Relaxed structures: Ni3Ag3Sn2

Biaxial strain was applied to Ni3Ag3Sn2 in the (001) plane. Positive strain is tensile. Indices refer to the conventional cell of the ordered crystal (Pm). The atoms and the rest of the lattice relaxed, so that the only stress is the imposed one.

Ni3Ag3Sn2 (Pm), relaxed in PBEsol (VASP):
{"group": "Pm", "cell": {"a": 5.38, "b": 4.254, "c": 5.431, "beta": 100.37}, "sites": [["Ag", "1a", 0.1076, 0, 0.6874], ["Ag", "1a", 0.1642, 0, 0.1885], ["Ag", "1b", 0.867, 0.5, 0.3272], ["Ni", "1a", 0.6354, 0, 0.4942], ["Ni", "1b", 0.3558, 0.5, 0.9813], ["Ni", "1b", 0.8369, 0.5, 0.8224], ["Sn", "1a", 0.6414, 0, 0.9882], ["Sn", "1b", 0.3918, 0.5, 0.5109]]}

Ni3Ag3Sn2 (Pm), relaxed in LDA (SIESTA):
{"group": "Pm", "cell": {"a": 5.354, "b": 4.223, "c": 5.375, "beta": 100.49}, "sites": [["Ag", "1a", 0.1058, 0, 0.6865], ["Ag", "1a", 0.163, 0, 0.1879], ["Ag", "1b", 0.8674, 0.5, 0.3268], ["Ni", "1a", 0.637, 0, 0.4926], ["Ni", "1b", 0.352, 0.5, 0.9832], ["Ni", "1b", 0.8409, 0.5, 0.823], ["Sn", "1a", 0.6404, 0, 0.9879], ["Sn", "1b", 0.3935, 0.5, 0.5121]]}

Ni3Ag3Sn2 (Pm), +1% biaxial strain in the (001) plane, relaxed in PBEsol (VASP):
{"group": "Pm", "cell": {"a": 5.385, "b": 4.297, "c": 5.434, "beta": 100.72}, "sites": [["Ag", "1a", 0.1889, 0, 0.1638], ["Ag", "1a", 0.6865, 0, 0.1047], ["Ag", "1b", 0.3289, 0.5, 0.869], ["Ni", "1a", 0.4901, 0, 0.634], ["Ni", "1b", 0.823, 0.5, 0.8355], ["Ni", "1b", 0.9848, 0.5, 0.3581], ["Sn", "1a", 0.987, 0, 0.6415], ["Sn", "1b", 0.5108, 0.5, 0.3933]]}

Ni3Ag3Sn2 (Pm), +1% biaxial strain in the (001) plane, relaxed in LDA (SIESTA):
{"group": "Pm", "cell": {"a": 5.331, "b": 4.265, "c": 5.41, "beta": 101.1}, "sites": [["Ag", "1a", 0.1875, 0, 0.1622], ["Ag", "1a", 0.6848, 0, 0.1028], ["Ag", "1b", 0.3292, 0.5, 0.8688], ["Ni", "1a", 0.4878, 0, 0.6344], ["Ni", "1b", 0.8246, 0.5, 0.8413], ["Ni", "1b", 0.9874, 0.5, 0.355], ["Sn", "1a", 0.986, 0, 0.6406], ["Sn", "1b", 0.5126, 0.5, 0.3949]]}

Ni3Ag3Sn2 (Pm), +2% biaxial strain in the (001) plane, relaxed in PBEsol (VASP):
{"group": "Pm", "cell": {"a": 5.346, "b": 4.34, "c": 5.488, "beta": 101.18}, "sites": [["Ag", "1a", 0.1894, 0, 0.1638], ["Ag", "1a", 0.6855, 0, 0.1017], ["Ag", "1b", 0.3307, 0.5, 0.8705], ["Ni", "1a", 0.4863, 0, 0.6325], ["Ni", "1b", 0.8236, 0.5, 0.8338], ["Ni", "1b", 0.9881, 0.5, 0.3612], ["Sn", "1a", 0.9855, 0, 0.6419], ["Sn", "1b", 0.5108, 0.5, 0.3945]]}

Ni3Ag3Sn2 (Pm), +2% biaxial strain in the (001) plane, relaxed in LDA (SIESTA):
{"group": "Pm", "cell": {"a": 5.295, "b": 4.307, "c": 5.464, "beta": 101.87}, "sites": [["Ag", "1a", 0.1872, 0, 0.1614], ["Ag", "1a", 0.683, 0, 0.0999], ["Ag", "1b", 0.3319, 0.5, 0.8696], ["Ni", "1a", 0.4828, 0, 0.6321], ["Ni", "1b", 0.8268, 0.5, 0.8424], ["Ni", "1b", 0.9912, 0.5, 0.3576], ["Sn", "1a", 0.9838, 0, 0.6408], ["Sn", "1b", 0.5133, 0.5, 0.3963]]}

Ni3Ag3Sn2 (Pm), +3% biaxial strain in the (001) plane, relaxed in PBEsol (VASP):
{"group": "Pm", "cell": {"a": 5.314, "b": 4.382, "c": 5.542, "beta": 101.94}, "sites": [["Ag", "1a", 0.1891, 0, 0.1635], ["Ag", "1a", 0.6837, 0, 0.0989], ["Ag", "1b", 0.3337, 0.5, 0.8714], ["Ni", "1a", 0.4822, 0, 0.6308], ["Ni", "1b", 0.8255, 0.5, 0.8328], ["Ni", "1b", 0.9914, 0.5, 0.3651], ["Sn", "1a", 0.9836, 0, 0.6421], ["Sn", "1b", 0.5107, 0.5, 0.3955]]}

Ni3Ag3Sn2 (Pm), +3% biaxial strain in the (001) plane, relaxed in LDA (SIESTA):
{"group": "Pm", "cell": {"a": 5.264, "b": 4.349, "c": 5.519, "beta": 102.99}, "sites": [["Ag", "1a", 0.1866, 0, 0.1603], ["Ag", "1a", 0.6808, 0, 0.0976], ["Ag", "1b", 0.336, 0.5, 0.8699], ["Ni", "1a", 0.4784, 0, 0.6297], ["Ni", "1b", 0.8306, 0.5, 0.8441], ["Ni", "1b", 0.9934, 0.5, 0.3599], ["Sn", "1a", 0.9814, 0, 0.6408], ["Sn", "1b", 0.5129, 0.5, 0.3977]]}

Ni3Ag3Sn2 (Pm), +3% biaxial strain in the (001) plane, other dimensions held, relaxed in PBEsol (VASP):
{"group": "Pm", "cell": {"a": 5.436, "b": 4.382, "c": 5.541, "beta": 100.66}, "sites": [["Ag", "1a", 0.1904, 0, 0.1678], ["Ag", "1a", 0.687, 0, 0.0983], ["Ag", "1b", 0.33, 0.5, 0.8712], ["Ni", "1a", 0.4867, 0, 0.6314], ["Ni", "1b", 0.82, 0.5, 0.8243], ["Ni", "1b", 0.9879, 0.5, 0.3688], ["Sn", "1a", 0.9866, 0, 0.6448], ["Sn", "1b", 0.5114, 0.5, 0.3935]]}

Ni3Ag3Sn2 (Pm), +3% biaxial strain in the (001) plane, other dimensions held, relaxed in LDA (SIESTA):
{"group": "Pm", "cell": {"a": 5.381, "b": 4.349, "c": 5.517, "beta": 100.84}, "sites": [["Ag", "1a", 0.1894, 0, 0.1655], ["Ag", "1a", 0.6856, 0, 0.098], ["Ag", "1b", 0.331, 0.5, 0.8728], ["Ni", "1a", 0.4868, 0, 0.6342], ["Ni", "1b", 0.8235, 0.5, 0.8337], ["Ni", "1b", 0.9847, 0.5, 0.3555], ["Sn", "1a", 0.9873, 0, 0.6425], ["Sn", "1b", 0.5118, 0.5, 0.3978]]}
